Relaxed structures: USi3

In USi3, every Si atom was replaced by Ge, Sn or Pb. Each began in the structure of USi3, and the atoms and the lattice relaxed within its symmetry.

USi3 (Pm-3m), relaxed in r2SCAN-L (VASP):
{"group": "Pm-3m", "cell": {"a": 4.027}, "sites": [["Si", "3c", 0, 0.5, 0.5], ["U", "1a", 0, 0, 0]]}

UGe3 (Pm-3m), relaxed in r2SCAN-L (VASP):
{"group": "Pm-3m", "cell": {"a": 4.21}, "sites": [["Ge", "3c", 0, 0.5, 0.5], ["U", "1a", 0, 0, 0]]}

USn3 (Pm-3m), spin-polarized, not the ground state, relaxed in rVV10 (our DFT code) (doubtful):
{"group": "Pm-3m", "cell": {"a": 4.696}, "sites": [["Sn", "3c", 0, 0.5, 0.5], ["U", "1a", 0, 0, 0]]}
